Relaxed structures from a DFT study of C on F's site in YOF (R-3m)

They can include metastable forms and reference structures, such as a clean host or a free molecule. Learned potentials proposed many of the starting structures, and made any amorphous part.

A periodic cell (CF21O22Y22, charge +5), relaxed in DD-RSH-CAM:
66
Lattice="7.5924 -6.5752 0 -7.5924 -2.1917 6.2998 -1.8981 -7.6711 -6.2998" pbc="T T T"
F -0.045 -8.753 -5.688
Y -1.824 -9.785 -4.581
Y 3.805 -13.163 -4.492
Y 1.895 -9.922 -4.534
O 1.926 -14.177 -3.989
O 3.776 -11.016 -3.981
O 0.051 -10.934 -4.032
O 1.723 -7.799 -3.977
O -1.91 -7.657 -3.978
O -0.216 -13.251 -2.531
O 5.662 -9.668 -2.462
O -1.871 -9.854 -2.327
O -0.005 -6.581 -2.283
O 1.88 -9.891 -2.235
O -5.668 -9.802 -2.235
O -3.817 -6.559 -2.231
Y -0.059 -10.99 -1.827
Y 3.789 -10.923 -1.757
Y -1.906 -7.668 -1.798
Y -5.754 -7.631 -1.763
Y 0.047 -4.407 -1.82
Y -3.761 -10.908 -1.747
Y 1.851 -7.696 -1.727
Y 5.708 -7.656 -1.601
F -5.644 -12.065 -0.673
F -1.874 -12.088 -0.676
F 1.604 -12.135 -0.681
F -1.835 -5.384 -0.69
F 1.925 -5.447 -0.708
F 0.049 -2.316 -0.739
F 3.799 -8.79 -0.568
F -7.578 -8.66 -0.649
F -3.657 -8.749 -0.558
F -0.079 -8.732 -0.563
F 5.755 -7.592 0.629
F 3.847 -4.392 0.637
F -1.965 -14.299 0.661
F -3.878 -4.65 0.695
F -3.694 -10.977 0.832
F -5.61 -7.611 0.848
F 1.848 -7.545 0.827
F 0.058 -4.475 0.859
F -0.136 -10.934 0.956
Y -5.859 -5.475 1.647
Y 2.06 -5.353 1.62
Y -1.917 -5.023 1.605
Y -1.948 -12.278 1.672
Y -4.158 -9.006 1.661
Y 0.38 -8.937 1.671
Y -7.658 -8.815 1.742
Y 3.843 -8.621 1.784
O -1.89 -8.918 1.917
C -1.905 -7.656 1.937
O -3.005 -7.032 1.917
O -0.816 -7.01 1.905
O 2.098 -9.937 2.292
O -7.652 -6.639 2.276
O -1.893 -3.058 2.28
O -5.524 -5.62 3.813
O -3.817 -8.82 3.907
O 0.063 -8.796 3.918
O -1.895 -5.419 3.869
Y -3.736 -6.592 4.65
Y -5.6 -3.323 4.573
Y -0.024 -6.601 4.662
F -1.899 -7.657 5.528

A periodic cell (CF21O22Y22, charge +4, net moment 1 μB), relaxed in DD-RSH-CAM:
66
Lattice="7.5924 -6.5752 0 -7.5924 -2.1917 6.2998 -1.8981 -7.6711 -6.2998" pbc="T T T"
F -0.052 -8.737 -5.709
Y 1.892 -9.899 -4.576
Y -1.853 -9.797 -4.629
Y 3.804 -13.159 -4.548
O 0.041 -10.925 -4.076
O 3.769 -11.007 -4.015
O 1.76 -7.772 -4.019
O -1.916 -7.658 -4.018
O -0.201 -13.238 -2.556
O 5.66 -9.685 -2.473
O -1.879 -9.849 -2.369
O 1.869 -9.891 -2.275
O -5.664 -9.792 -2.268
O 3.714 -6.674 -2.318
O -3.826 -6.556 -2.272
O -0.01 -6.586 -2.32
Y -0.064 -10.992 -1.867
Y -3.767 -10.895 -1.76
Y 3.786 -10.925 -1.782
Y -1.912 -7.658 -1.829
Y -5.762 -7.622 -1.797
Y 0.043 -4.406 -1.84
Y 1.839 -7.703 -1.74
Y 5.718 -7.619 -1.692
F -1.837 -12.071 -0.697
F 1.603 -12.118 -0.709
F -5.649 -12.039 -0.668
F -7.542 -8.614 -0.654
F -1.837 -5.418 -0.707
F 1.894 -5.418 -0.737
F 0.061 -2.363 -0.737
F 3.768 -8.854 -0.576
F -3.626 -8.724 -0.569
F -0.119 -8.73 -0.579
F -1.955 -14.283 0.635
F 5.745 -7.618 0.583
F 3.835 -4.387 0.606
F -3.873 -4.711 0.687
F -3.661 -10.949 0.809
F -5.562 -7.582 0.835
F 1.811 -7.534 0.788
F -0.15 -10.919 0.944
F 0.043 -4.523 0.856
Y -1.943 -12.271 1.648
Y -5.857 -5.454 1.629
Y 2.057 -5.354 1.584
Y -1.918 -5.126 1.623
Y -4.075 -8.956 1.668
Y 0.305 -8.896 1.672
Y -7.644 -8.815 1.703
Y 3.838 -8.646 1.741
O 2.069 -9.912 2.246
O -1.883 -8.977 2.195
O -3.038 -7.018 2.18
O -0.768 -6.998 2.169
O -1.905 -3.105 2.24
O -7.644 -6.639 2.252
O 3.826 -6.517 2.267
C -1.897 -7.663 2.534
O -5.521 -5.602 3.794
O -1.887 -5.344 3.935
O 0.137 -8.836 3.984
Y -5.589 -3.341 4.547
Y -3.703 -6.617 4.568
Y -0.052 -6.615 4.579
F -1.895 -7.656 5.569

A periodic cell (CF21O22Y22, charge +3), relaxed in DD-RSH-CAM:
66
Lattice="7.5924 -6.5752 0 -7.5924 -2.1917 6.2998 -1.8981 -7.6711 -6.2998" pbc="T T T"
F 0.007 -8.798 -5.62
Y 3.802 -13.165 -4.485
Y -1.853 -9.858 -4.528
Y 1.942 -9.858 -4.545
Y -0.052 -6.64 -4.505
O 1.936 -14.191 -3.974
O 3.81 -11.011 -3.998
O 0.068 -10.935 -3.998
O -1.92 -7.689 -3.957
O 1.819 -7.69 -3.978
O -0.202 -13.268 -2.497
O 5.678 -9.636 -2.457
O -1.869 -9.867 -2.273
O 1.925 -9.875 -2.295
O -5.669 -9.825 -2.244
O -0.018 -6.617 -2.226
O -3.813 -6.548 -2.224
Y -0.011 -10.976 -1.795
Y 3.8 -10.91 -1.759
Y -3.757 -10.939 -1.734
Y -5.745 -7.661 -1.741
Y -1.931 -7.667 -1.716
Y 1.9 -7.697 -1.75
Y 0.005 -4.396 -1.737
Y 5.699 -7.647 -1.545
F -1.862 -12.093 -0.653
F 1.677 -12.101 -0.688
F -5.57 -12.045 -0.685
F -7.645 -8.774 -0.679
F -3.806 -8.77 -0.657
F 1.973 -5.546 -0.71
F -1.885 -5.278 -0.737
F 0.114 -8.862 -0.603
F 3.784 -8.699 -0.61
F -0.036 -2.265 -0.615
F -3.865 -4.387 0.6
F -1.921 -14.291 0.682
F -5.776 -7.684 0.692
F 5.716 -7.628 0.704
F 3.821 -4.367 0.671
F -3.664 -10.901 0.9
F 1.898 -7.612 0.904
F 0.034 -4.499 0.873
F -0.086 -10.991 0.976
C -1.681 -7.679 1.064
O -1.817 -8.888 1.462
O -0.704 -7.049 1.623
Y 2.053 -5.364 1.63
Y -1.912 -12.249 1.685
Y 0.412 -9.004 1.728
Y -4.058 -8.717 1.671
Y -2.096 -5.255 1.651
Y 3.859 -8.688 1.802
Y -5.731 -5.558 1.787
O -7.629 -6.674 2.35
O -3.858 -6.552 2.286
O -1.904 -3.193 2.31
O 2.133 -9.995 2.378
O -3.701 -8.838 3.891
O 0.016 -8.824 3.915
O -1.805 -5.496 3.891
O -5.693 -5.525 4.062
Y -3.747 -6.6 4.506
Y -5.612 -3.333 4.633
Y -0.031 -6.624 4.678
F -1.899 -7.662 5.607

A periodic cell (CF21O22Y22, charge +2, net moment 1 μB), relaxed in DD-RSH-CAM:
66
Lattice="7.5924 -6.5752 0 -7.5924 -2.1917 6.2998 -1.8981 -7.6711 -6.2998" pbc="T T T"
F -0.041 -8.77 -5.632
Y -1.84 -9.774 -4.562
Y 3.814 -13.158 -4.528
Y 1.841 -9.95 -4.503
O -0.012 -10.984 -3.978
O 3.766 -10.986 -3.957
O 1.79 -7.81 -3.96
O -1.876 -7.628 -3.994
O -0.006 -13.17 -2.286
O -5.718 -9.886 -2.32
O -1.876 -9.823 -2.292
O 5.682 -9.849 -2.313
O -3.777 -6.596 -2.261
O 0.015 -6.542 -2.312
O 1.861 -9.889 -2.211
Y -3.809 -10.924 -1.754
Y -1.867 -7.65 -1.788
Y 5.701 -7.667 -1.759
Y 0.027 -4.371 -1.8
Y -0.036 -10.981 -1.736
Y 3.803 -10.965 -1.73
Y -5.689 -7.688 -1.747
Y 1.851 -7.679 -1.692
F 0.081 -2.223 -0.834
F -5.754 -12.094 -0.66
F -1.954 -12.058 -0.733
F 1.911 -12.117 -0.652
F -3.882 -8.854 -0.664
F 3.809 -8.784 -0.666
F 1.895 -5.451 -0.655
F -1.848 -5.389 -0.688
F -7.525 -8.742 -0.65
F -0.093 -8.646 -0.588
F 5.757 -7.63 0.629
F -1.919 -14.242 0.676
F -3.853 -11.082 0.699
F -0.013 -10.944 0.657
F 1.92 -7.665 0.706
F 3.804 -4.415 0.708
F 0.07 -4.266 0.677
F -5.597 -7.657 0.933
C -2.365 -7.409 0.932
F -3.775 -4.467 0.869
Y -5.842 -5.395 1.64
Y -1.938 -12.098 1.745
Y -3.95 -9.129 1.744
Y -7.596 -8.751 1.73
Y 3.79 -8.737 1.736
O -3.178 -6.933 1.684
Y -1.663 -5.164 1.701
Y 0.022 -8.757 1.766
Y 1.927 -5.495 1.766
O -1.913 -9.879 2.268
O 1.846 -9.847 2.281
O 3.818 -6.58 2.314
O -7.633 -6.534 2.266
O 0.002 -6.537 2.268
O -1.845 -3.123 2.3
O -5.52 -5.586 3.815
O -3.856 -8.723 3.94
O -1.997 -5.455 3.898
O 0.005 -8.737 4.005
Y -0.021 -6.566 4.547
Y -5.671 -3.299 4.54
Y -3.781 -6.586 4.743
F -1.912 -7.635 5.587

A periodic cell (CF21O22Y22, charge +1, net moment 2 μB), relaxed in DD-RSH-CAM:
66
Lattice="7.5924 -6.5752 0 -7.5924 -2.1917 6.2998 -1.8981 -7.6711 -6.2998" pbc="T T T"
F -0.044 -8.774 -5.611
Y 3.819 -13.164 -4.512
Y 1.86 -9.924 -4.504
Y -1.853 -9.788 -4.525
O 0.004 -10.969 -3.963
O 3.773 -10.99 -3.955
O 1.816 -7.777 -3.962
O -1.889 -7.638 -3.967
O 0.021 -13.154 -2.261
O 5.69 -9.852 -2.316
O -1.883 -9.833 -2.269
O 0.012 -6.554 -2.291
O 1.876 -9.873 -2.219
O -3.787 -6.59 -2.249
Y -3.82 -10.945 -1.758
Y 5.698 -7.681 -1.754
Y 0.035 -4.373 -1.795
Y -0.022 -10.969 -1.719
Y 3.815 -10.963 -1.716
Y -5.688 -7.699 -1.723
Y 1.867 -7.671 -1.699
Y -1.894 -7.643 -1.695
F 0.088 -2.232 -0.836
F -5.744 -12.078 -0.668
F -1.951 -12.07 -0.724
F 1.926 -12.09 -0.66
F -3.939 -8.915 -0.713
F -7.578 -8.778 -0.686
F 3.815 -8.753 -0.687
F 1.903 -5.438 -0.663
F -1.813 -5.313 -0.724
F -0.07 -8.682 -0.595
F 5.764 -7.652 0.642
F -1.903 -14.251 0.696
F -3.839 -11.069 0.713
F -0.015 -10.982 0.653
F 1.918 -7.647 0.695
F 3.81 -4.4 0.695
F 0.075 -4.279 0.705
F -5.685 -7.695 0.812
F -3.785 -4.375 0.796
C -2.371 -7.397 0.868
Y -5.788 -5.417 1.63
Y -3.891 -9.06 1.736
Y -7.599 -8.771 1.747
Y 3.769 -8.751 1.73
O -3.288 -6.864 1.669
Y -1.679 -5.245 1.712
Y -1.92 -12.102 1.75
Y -0.074 -8.712 1.754
Y 1.943 -5.478 1.778
O -1.917 -9.93 2.29
O 1.812 -9.852 2.261
O 3.825 -6.581 2.317
O -7.604 -6.55 2.28
O 0.059 -6.51 2.31
O -1.86 -3.157 2.31
O -5.5 -5.578 3.812
O -1.969 -5.475 3.927
O -3.836 -8.726 3.956
O -0.027 -8.736 3.995
O -3.848 -2.228 3.957
Y -5.694 -3.304 4.506
Y 0.002 -6.565 4.561
Y -3.756 -6.593 4.706
F -1.902 -7.643 5.613

A periodic cell (CF21O22Y22, net moment 1 μB), relaxed in DD-RSH-CAM:
66
Lattice="7.5924 -6.5752 0 -7.5924 -2.1917 6.2998 -1.8981 -7.6711 -6.2998" pbc="T T T"
F -0.056 -8.776 -5.616
Y 3.823 -13.168 -4.509
Y 1.868 -9.894 -4.52
Y -1.877 -9.797 -4.507
O 0.008 -10.952 -3.962
O 3.774 -10.991 -3.961
O 1.808 -7.753 -3.976
O -1.898 -7.646 -3.953
O 0.039 -13.134 -2.255
O 5.695 -9.861 -2.317
O -1.892 -9.843 -2.253
O 0.004 -6.562 -2.264
O 1.887 -9.861 -2.238
O -3.794 -6.588 -2.238
Y -3.83 -10.955 -1.772
Y 5.7 -7.69 -1.753
Y 0.032 -4.381 -1.782
Y -0.015 -10.952 -1.715
Y 3.812 -10.958 -1.72
Y -5.697 -7.696 -1.722
Y 1.88 -7.662 -1.721
Y -1.921 -7.645 -1.606
F -3.981 -8.919 -0.757
F -1.841 -5.287 -0.751
F 0.076 -2.23 -0.828
F -5.741 -12.064 -0.682
F -1.939 -12.079 -0.715
F 1.918 -12.057 -0.675
F -7.595 -8.781 -0.694
F 3.817 -8.754 -0.686
F 1.915 -5.431 -0.683
F -0.047 -8.725 -0.611
F 5.764 -7.648 0.646
F -1.897 -14.257 0.707
F -3.825 -11.063 0.7
F -0.026 -11.007 0.653
F 1.917 -7.629 0.677
F 3.808 -4.384 0.682
F 0.081 -4.301 0.692
F -5.71 -7.671 0.752
F -3.811 -4.37 0.76
C -2.298 -7.44 0.916
Y -5.769 -5.428 1.629
Y -3.813 -8.992 1.696
Y 3.761 -8.762 1.728
Y -0.131 -8.674 1.738
Y -1.697 -5.349 1.688
Y -1.91 -12.1 1.753
Y -7.604 -8.785 1.766
O -3.316 -6.846 1.781
Y 1.949 -5.464 1.773
O -1.899 -9.964 2.32
O 1.81 -9.857 2.25
O -7.595 -6.566 2.292
O 3.826 -6.577 2.31
O -1.879 -3.162 2.306
O 0.108 -6.499 2.35
O -5.507 -5.571 3.819
O -3.872 -2.226 3.946
O -3.817 -8.736 3.979
O -0.037 -8.733 3.993
O -1.946 -5.481 3.962
Y -5.709 -3.302 4.488
Y 0.016 -6.558 4.569
Y -3.735 -6.605 4.658
F -1.895 -7.646 5.625

A periodic cell (CF21O22Y22, charge -1, net moment 2 μB), relaxed in DD-RSH-CAM:
66
Lattice="7.5924 -6.5752 0 -7.5924 -2.1917 6.2998 -1.8981 -7.6711 -6.2998" pbc="T T T"
F 0.024 -8.781 -5.618
Y 3.807 -13.163 -4.555
Y -1.901 -9.87 -4.551
Y 1.916 -9.859 -4.55
O -1.892 -7.679 -4.074
O 0.01 -10.952 -3.99
O 3.813 -10.977 -4.001
O 1.883 -7.684 -3.979
O 0.032 -13.135 -2.262
O -5.73 -9.875 -2.307
O -1.886 -9.874 -2.297
O 1.938 -9.885 -2.319
O 5.693 -9.862 -2.285
O -3.793 -6.582 -2.299
O 0.006 -6.575 -2.296
Y 3.814 -10.972 -1.734
Y -3.801 -10.949 -1.738
Y 0.021 -10.948 -1.731
Y -5.682 -7.682 -1.731
Y -1.889 -7.685 -1.736
Y 1.9 -7.683 -1.739
Y 5.689 -7.672 -1.726
Y -0.018 -4.39 -1.722
F 0.124 -8.826 -0.752
F -5.686 -12.053 -0.69
F -1.901 -12.051 -0.69
F 1.917 -12.044 -0.668
F -7.588 -8.766 -0.677
F -3.898 -8.831 -0.75
F 3.781 -8.769 -0.688
F 1.898 -5.482 -0.676
F -1.897 -5.399 -0.72
F -0.023 -2.178 -0.664
F -1.884 -14.233 0.689
F -3.797 -10.971 0.71
F -0.013 -10.97 0.696
F -5.694 -7.668 0.703
C -1.899 -7.675 0.689
F 1.901 -7.662 0.714
F 5.663 -7.681 0.692
F -3.795 -4.372 0.708
F 0.009 -4.376 0.705
F 3.795 -4.375 0.703
Y -1.897 -12.052 1.755
Y -7.584 -8.773 1.751
Y 3.783 -8.778 1.754
Y -3.76 -8.734 1.779
Y -0.041 -8.735 1.775
Y -5.715 -5.467 1.766
Y -1.905 -5.523 1.788
Y 1.911 -5.474 1.767
O -1.9 -9.924 2.348
O 1.891 -9.874 2.317
O -7.598 -6.581 2.315
O 3.805 -6.574 2.311
O -1.901 -3.256 2.329
O -3.879 -6.525 2.365
O 0.071 -6.525 2.361
O -3.791 -8.756 4.031
O -0.012 -8.753 4.034
O -5.733 -5.462 4.049
O -1.902 -5.491 4.034
Y -3.817 -6.565 4.581
Y 0.013 -6.559 4.581
Y -5.709 -3.282 4.566
F -1.899 -7.668 5.641

A periodic cell (CF21O22Y22, charge -2, net moment 1 μB), relaxed in DD-RSH-CAM:
66
Lattice="7.5924 -6.5752 0 -7.5924 -2.1917 6.2998 -1.8981 -7.6711 -6.2998" pbc="T T T"
F 0.011 -8.79 -5.645
Y 1.922 -9.852 -4.57
Y 3.822 -13.174 -4.549
Y -1.908 -9.865 -4.546
O -1.891 -7.686 -4.073
O 3.82 -10.986 -4.015
O 0.012 -10.945 -4.001
O 1.85 -7.696 -3.999
O 0.059 -13.125 -2.259
O -1.882 -9.886 -2.289
O 1.957 -9.891 -2.347
O 5.69 -9.856 -2.305
O -3.796 -6.583 -2.296
O 0.011 -6.567 -2.293
Y -3.808 -10.975 -1.779
Y 1.912 -7.673 -1.775
Y 5.686 -7.66 -1.763
Y 3.817 -10.975 -1.747
Y 0.031 -10.948 -1.744
Y -5.676 -7.69 -1.738
Y -0.021 -4.385 -1.728
Y -1.889 -7.69 -1.626
F -3.942 -8.891 -0.796
F 0.178 -8.862 -0.791
F -5.687 -12.055 -0.709
F -1.907 -12.068 -0.708
F 1.921 -12.03 -0.673
F -7.592 -8.768 -0.689
F 3.784 -8.771 -0.708
F 1.909 -5.472 -0.69
F -1.891 -5.368 -0.749
F -0.047 -2.173 -0.67
F -1.88 -14.24 0.687
F -3.798 -10.992 0.692
F -0.028 -10.982 0.668
F -5.706 -7.661 0.676
C -1.904 -7.657 0.709
F 5.658 -7.669 0.679
F 1.918 -7.643 0.689
F -3.788 -4.377 0.679
F 0.023 -4.378 0.688
F 3.799 -4.372 0.702
Y -1.898 -12.042 1.741
Y 3.781 -8.79 1.736
Y -3.721 -8.668 1.695
Y -0.082 -8.666 1.697
Y -1.905 -5.623 1.711
Y -7.596 -8.783 1.759
Y -5.726 -5.454 1.757
Y 1.922 -5.468 1.762
O -1.902 -9.932 2.328
O 1.907 -9.88 2.291
O -7.602 -6.583 2.308
O 3.813 -6.578 2.305
O -1.9 -3.245 2.308
O -3.932 -6.497 2.396
O 0.125 -6.497 2.396
O -3.785 -8.747 4.015
O -0.024 -8.743 4.021
O -1.904 -5.512 4.012
O -3.851 -2.213 3.967
O -5.76 -5.446 4.053
Y -5.733 -3.272 4.532
Y -3.821 -6.561 4.565
Y 0.012 -6.558 4.568
F -1.9 -7.662 5.641

A periodic cell (CF21O22Y22, charge -3), relaxed in DD-RSH-CAM:
66
Lattice="7.5924 -6.5752 0 -7.5924 -2.1917 6.2998 -1.8981 -7.6711 -6.2998" pbc="T T T"
F 0.006 -8.794 -5.652
Y 1.921 -9.855 -4.571
Y 3.83 -13.18 -4.535
Y -1.911 -9.852 -4.529
O -1.89 -7.684 -4.075
O 3.822 -10.991 -4.017
O 0.014 -10.942 -3.999
O 1.828 -7.721 -4
O 0.064 -13.12 -2.256
O -1.878 -9.9 -2.279
O 1.964 -9.899 -2.348
O 5.691 -9.869 -2.304
O -3.805 -6.578 -2.283
O 0.026 -6.556 -2.28
Y -3.808 -10.979 -1.793
Y 1.924 -7.666 -1.789
Y 5.685 -7.665 -1.757
Y 3.82 -10.976 -1.748
Y 0.028 -10.946 -1.744
Y -5.681 -7.686 -1.735
Y -0.019 -4.383 -1.727
Y -1.884 -7.685 -1.496
F -3.967 -8.896 -0.81
F 0.208 -8.863 -0.804
F -1.888 -5.296 -0.776
F -5.692 -12.053 -0.708
F -1.902 -12.079 -0.707
F 1.916 -12.026 -0.668
F -7.597 -8.768 -0.69
F 3.788 -8.773 -0.709
F 1.918 -5.463 -0.685
F -0.055 -2.171 -0.666
F -1.878 -14.246 0.691
F -3.793 -11.003 0.682
F -0.036 -10.988 0.659
F -5.716 -7.663 0.668
C -1.901 -7.666 0.716
F 5.653 -7.656 0.682
F 1.933 -7.635 0.679
F -3.797 -4.368 0.668
F 0.037 -4.365 0.688
F 3.802 -4.37 0.707
Y -3.641 -8.669 1.639
Y -0.158 -8.667 1.643
Y -1.903 -5.656 1.645
Y -1.895 -12.053 1.748
Y 3.77 -8.789 1.74
Y -7.596 -8.791 1.773
Y -5.72 -5.459 1.759
Y 1.918 -5.47 1.761
O 1.919 -9.898 2.288
O -7.599 -6.585 2.307
O 3.812 -6.576 2.308
O -1.906 -3.197 2.31
O -1.903 -9.99 2.381
O -3.937 -6.489 2.395
O 0.135 -6.49 2.397
O -3.779 -8.744 4.022
O -0.034 -8.741 4.028
O -1.903 -5.506 4.019
O -3.867 -2.209 3.969
O -5.765 -5.444 4.058
Y -3.811 -6.562 4.55
Y -5.747 -3.268 4.516
Y 0.002 -6.561 4.554
F -1.901 -7.654 5.651
